Relaxed structures: WVS2Te2

Superlattices of WVS2Te2 and WVSe2Te2 were built with (0001) interfaces. Each has n planes of S and then n of Se, and n was varied. Each stands free: its atoms and lattice relaxed, so the two kinds of layer share one in-plane lattice. The two pure crystals are given unstrained, in the same structure.

WVSeSTe2 (P3m1), 2 + 2 superlattice, spin-polarized, relaxed in PBE+D3(BJ) (GPAW):
{"group": "P3m1", "cell": {"a": 3.359, "c": 25.606}, "sites": [["S", "1b", "1/3", "2/3", 0.6892], ["S", "1c", "2/3", "1/3", 0.9359], ["Se", "1b", "1/3", "2/3", 0.1857], ["Se", "1c", "2/3", "1/3", 0.4419], ["Te", "1b", "1/3", "2/3", 0.0543], ["Te", "1b", "1/3", "2/3", 0.5642], ["Te", "1c", "2/3", "1/3", 0.3039], ["Te", "1c", "2/3", "1/3", 0.8042], ["V", "1c", "2/3", "1/3", 0.1266], ["V", "1c", "2/3", "1/3", 0.6374], ["W", "1b", "1/3", "2/3", 0.3778], ["W", "1b", "1/3", "2/3", 0.8789]]}
